Crystal record: Pt7NiGe2Si6 (Pm)

The starting structure is that of PtSi (Pnma), with 1/4 of the Si replaced by Ge and 1/8 of the Pt replaced by Ni in one ordered arrangement.

Method
VASP relaxed the cell in LDA, with PBE PAW potentials (Si, Ni, Ge_d, Pt), a 500 eV cutoff, Gaussian smearing of 0.1 eV. A copy was also relaxed with the machine-learned potential SevenNet-0.

Computing times, on virtual CPUs of a shared server
Method | k-points | One run
LDA (VASP) | 4×9×4 | 2.3 min on 8 CPUs
r2SCAN+rVV10 (VASP) | 4×9×4 | 7.7 min on 16 CPUs
SevenNet-0 | n/a | under 1 s on 1 CPU
One run is the wall time to compute the 16-atom cell from scratch, at fixed geometry with those k-points, plus any analysis of its bands, orbitals and charges, which differs between methods.

The density of states is a broadened average over interpolated bands, and can be 20% or more from the value at the Fermi level itself. The properties listed below are for a state with no moment on Ni. The k-mesh alone can make changes of about 3% in the density of states, so its trend here is hardly resolved.

Structure
The crystal is monoclinic (Pm). Its primitive cell in POSCAR format:
Pt7NiGe2Si6
1.0
-0.5285 0 8.0979
0 -3.585 0
8.1007 0 -0.0001
Si Ni Ge Pt
6 1 2 7
Direct
0.2981 0 0.3676
0.6999 0.5 0.6153
0.881 0 0.2977
0.1158 0.5 0.7027
0.2149 0.5 0.1165
0.6082 0.5 0.2
0.4008 0 0.1024
0.7966 0 0.8873
0.3842 0 0.8043
0.9019 0 0.5932
0.0993 0.5 0.4067
0.1024 0 0.9082
0.911 0.5 0.1048
0.5866 0.5 0.9112
0.5941 0 0.3947
0.4051 0.5 0.5874

Properties
Method | Formation energy (eV/atom) | Volume per atom (Å³) | Density of states within 0.4 eV of E_F (states/eV per atom)
LDA | −0.652 | 14.70 | 0.26
SevenNet-0 | −0.605 | 15.39 | n/a

It has no band gap in LDA.

Stability
At 0 K, SevenNet-0 finds a vibration that is very soft or unstable.